Relaxed structures: BaLaGaO4

In BaLaGaO4, one Ga atom in 4 was replaced by Al, Ge or Cd. All runs used one cell of 28 atoms, in which the atoms and the lattice relaxed.

BaLaGaO4 (P212121), relaxed in PBE (VASP):
{"group": "P2_12_12_1", "cell": {"a": 5.964, "b": 7.346, "c": 10.091}, "sites": [["Ba", "4a", 0.0089, 0.0744, 0.9224], ["Ga", "4a", 0.0155, 0.53, 0.9154], ["La", "4a", 0.0124, 0.2468, 0.2975], ["O", "4a", 0.0004, 0.8933, 0.4273], ["O", "4a", 0.157, 0.7454, 0.9682], ["O", "4a", 0.2434, 0.4457, 0.7999], ["O", "4a", 0.246, 0.9908, 0.6836]]}

Al substituting for Ga in BaLaGaO4 (P212121), 1 in 4, relaxed in PBE (VASP):
28
Lattice="5.9452 -0.0142 0.0008 -0.0175 7.3443 0.0076 0.0014 0.0104 10.0485" pbc="T T T"
O 3.878 5.514 0.337
O 0.005 2.926 0.77
Ba 3.016 3.094 0.805
Ga 3.043 7.108 0.848
O 1.5 0.064 1.831
O 4.426 0.396 1.988
La 5.852 5.461 2.049
La 0.063 1.82 3.02
O 1.538 4.112 3.108
O 4.355 3.708 3.235
Al 2.84 3.48 4.174
Ba 2.894 6.795 4.234
O 5.912 6.577 4.281
O 2.128 1.905 4.613
O 5.06 1.808 5.39
O 2.959 4.382 5.715
Ba 5.861 4.241 5.81
Ga 5.86 0.203 5.882
O 1.476 7.267 6.843
La 3.042 1.874 7.033
O 4.498 6.897 7.037
O 1.432 3.264 8.049
La 2.881 5.522 8.02
O 4.463 3.592 8.223
Ga 0.08 3.908 9.207
Ba 0.055 0.573 9.276
O 2.977 0.776 9.302
O 0.911 5.5 9.718

Ge substituting for Ga in BaLaGaO4 (P212121), 1 in 4, spin-polarized, relaxed in PBE (VASP):
28
Lattice="5.9698 0.0614 -0.0067 0.0756 7.2943 -0.0179 -0.0116 -0.0244 10.1195" pbc="T T T"
O 3.979 5.525 0.263
O 0.04 2.908 0.749
Ba 3.058 3.143 0.775
Ga 3.159 7.107 0.825
O 1.559 0.126 1.876
O 4.495 0.42 1.951
La 5.98 5.532 2.028
La 0.048 1.79 3.013
O 1.658 4.055 3.083
O 4.569 4.041 3.254
Ge 2.982 3.25 4.123
O 0.134 6.572 4.275
Ba 3.008 6.722 4.256
O 1.791 1.887 4.897
O 4.912 1.813 5.384
O 3.019 4.283 5.665
Ba 5.971 4.223 5.808
Ga 5.883 0.281 5.899
O 1.516 7.178 6.932
O 4.582 6.841 6.994
La 3.047 1.848 7.108
O 1.496 3.298 8.106
La 2.964 5.499 8.066
O 4.545 3.579 8.244
Ba 0.026 0.543 9.324
Ga 0.111 3.883 9.264
O 2.982 0.779 9.366
O 0.989 5.449 9.806

Cd substituting for Ga in BaLaGaO4 (P212121), 1 in 4, spin-polarized, relaxed in PBE (VASP):
28
Lattice="6.006 0.0998 -0.0329 0.1223 7.2952 -0.0079 -0.0565 -0.0105 10.2589" pbc="T T T"
O 4.118 5.605 0.285
O 6.025 2.911 0.632
Ba 3.144 3.217 0.724
Ga 3.238 7.153 0.859
O 1.578 0.074 1.921
O 4.464 0.509 2.034
La 6.052 5.578 2.019
O 1.599 3.837 2.836
La 0.126 1.826 2.962
O 4.72 3.971 3.111
Cd 3.125 3.19 4.253
O 0.157 6.483 4.416
Ba 3.055 6.724 4.382
O 1.69 1.815 5.056
O 4.831 1.874 5.306
Ga 5.862 0.366 5.916
Ba 0.038 4.141 5.929
O 2.987 4.564 6.004
O 4.608 7.046 7.102
O 1.48 7.309 7.065
La 3.022 1.905 7.268
La 2.995 5.563 8.135
O 1.471 3.32 8.218
O 4.573 3.646 8.336
Ba -0.016 0.519 9.432
Ga 0.106 3.884 9.396
O 2.945 0.83 9.518
O 1.01 5.424 9.97
